Relaxed structures: Nb3Sn

The amount of As in Nb3Sn was varied, by putting it in place of one Sn atom in cells of 32 and 16 atoms. In each cell the atoms and the lattice relaxed.

As substituting for Sn in Nb3Sn (Pm-3n), 12.5% As, relaxed in PBEsol (VASP):
{"group": "Im-3", "cell": {"a": 10.47}, "sites": [["As", "2a", 0, 0, 0], ["Nb", "24g", 0, 0.2431, 0.1229], ["Nb", "24g", 0, 0.2511, 0.3762], ["Sn", "6b", 0, 0, 0.5], ["Sn", "8c", 0.25, 0.25, 0.25]]}

As substituting for Sn in Nb3Sn (Pm-3n), 25% As, relaxed in PBEsol (VASP):
{"group": "Fm-3", "cell": {"a": 10.43}, "sites": [["As", "4a", 0, 0, 0], ["Nb", "48h", 0, 0.2434, 0.1229], ["Sn", "4b", 0, 0, 0.5], ["Sn", "8c", 0.25, 0.25, 0.25]]}

As substituting for Sn in Nb3Sn (Pm-3n), 25% As, relaxed in r2SCAN (GPAW):
{"group": "Fm-3", "cell": {"a": 10.523}, "sites": [["As", "4a", 0, 0, 0], ["Nb", "48h", 0, 0.2433, 0.123], ["Sn", "4b", 0, 0, 0.5], ["Sn", "8c", 0.25, 0.25, 0.25]]}
